HfSn4S10 (C2/m)

The starting structure is that of SnS2 (P-3m1), with 1/5 of the Sn replaced by Hf in one ordered arrangement.

How was it computed?
PBE+D3(BJ): plane-wave DFT (GPAW), gave the structure
HSE06: hybrid DFT (VASP), at the PBE+D3(BJ) geometry
MACE-MPA-0+D3(BJ): machine-learned potential, relaxed for itself

Computing times, on virtual CPUs of a shared server
Method | k-points | One run
PBE+D3(BJ) (GPAW) | 7×7×3 | 8.2 min on 8 CPUs
r2SCAN+rVV10 (VASP) | 7×7×3 | not given
HSE06 (VASP) | 4×4×2 | not given
MACE-MPA-0+D3(BJ) | n/a | under 1 s on 1 CPU
One run is the wall time to compute the 15-atom cell from scratch, at fixed geometry with those k-points, plus any analysis of its bands, orbitals and charges, which differs between methods.

The formation energy's elemental references include the S8 molecule.

Where are the atoms?
data_HfSn4S10
_symmetry_space_group_name_H-M 'C2/m'
_symmetry_Int_Tables_number 12
_cell_length_a 22.173
_cell_length_b 3.649
_cell_length_c 8.655
_cell_angle_alpha 90
_cell_angle_beta 106.39
_cell_angle_gamma 90
loop_
_atom_site_label
_atom_site_fract_x
_atom_site_fract_y
_atom_site_fract_z
S1 0.7842 0 0.1861
S2 0.4168 0 0.4143
S3 0.1838 0 0.3842
S4 0.0149 0 0.2153
S5 0.6149 0 0.0128
Sn1 0.1996 0 0.098
Sn2 0.5991 0 0.2984
Hf1 0 0 0.5

What is known of its stability?
At 0 K, MACE-MPA-0+D3(BJ) finds no imaginary vibration in a supercell of 30 atoms.

What does the calculation predict?
Property | Method and value
Band gap (eV) | PBE+D3(BJ) gives 0.76, HSE06 gives 1.57
Formation energy (eV/atom) | PBE+D3(BJ) gives −0.760, MACE-MPA-0+D3(BJ) gives −0.767
Volume per atom (Å³) | PBE+D3(BJ) gives 22.39, MACE-MPA-0+D3(BJ) gives 22.12
Bulk modulus (GPa) | MACE-MPA-0+D3(BJ) gives 43
Harmonic-mean hole mass (m_e) | PBE+D3(BJ) gives 0.50

In PBE+D3(BJ) the gap is indirect; the valence edge is mainly S p; the conduction edge is mainly S p and Sn s.